Crystal record: DyPo (R-3m)

The starting structure is Crystallography Open Database 4031200.

The geometry is from PBEsol (our DFT code, 600 eV cutoff) under symmetry constraints. Single-point runs followed with r2SCAN (VASP) and SCAN+rVV10 (VASP).

Computing times, on virtual CPUs of a shared AMD EPYC server
Method | k-points | One run
PBEsol (our DFT code) | 10×10×10 | 50 s on 8 CPUs
r2SCAN (VASP) | 10×10×10 | not given
SCAN+rVV10 (VASP) | 10×10×10 | not given
One run is the wall time to compute the 4-atom cell from scratch, at fixed geometry with those k-points, plus any analysis of its bands, orbitals and charges, which differs between methods.

Spin-orbit coupling splits the 6p bands of Po by 2 eV or more, so the gaps, masses and densities of states of a method without it are rough. PBEsol: Without U the 4f levels lie too near the Fermi level. r2SCAN: Without U the 4f levels lie too near the Fermi level. SCAN+rVV10: Without U the 4f levels lie too near the Fermi level. SCAN+rVV10 is the meta-GGA SCAN with nonlocal correlation for dispersion forces. The density of states is a broadened average over interpolated bands, and can be 20% or more from the value at the Fermi level itself. Bulk DyPo was computed with one antiparallel order, which can lower its symmetry. At its relaxed geometry under PBEsol, the parallel order ends within 15 meV per magnetic atom, so the true order is left open.

data_DyPo
_symmetry_space_group_name_H-M 'R-3m'
_symmetry_Int_Tables_number 166
_cell_length_a 4.46
_cell_length_b 4.46
_cell_length_c 11.145
_cell_angle_alpha 90
_cell_angle_beta 90
_cell_angle_gamma 120
loop_
_atom_site_label
_atom_site_fract_x
_atom_site_fract_y
_atom_site_fract_z
Dy1 0 0 0
Po1 0 0 0.5

Property | Method and value
Formation energy (eV/atom) | PBEsol gives −1.227
Volume per atom (Å³) | PBEsol gives 32.00
Density of states within 0.4 eV of E_F (states/eV per atom) | PBEsol gives 2.54, r2SCAN gives 2.19, SCAN+rVV10 gives 1.11

It has no band gap in PBEsol, and the states at the Fermi level are mainly Dy f.

A sample of this composition has been made, with a cell that fits Fm-3m (quoted by Kershner et al., 1966).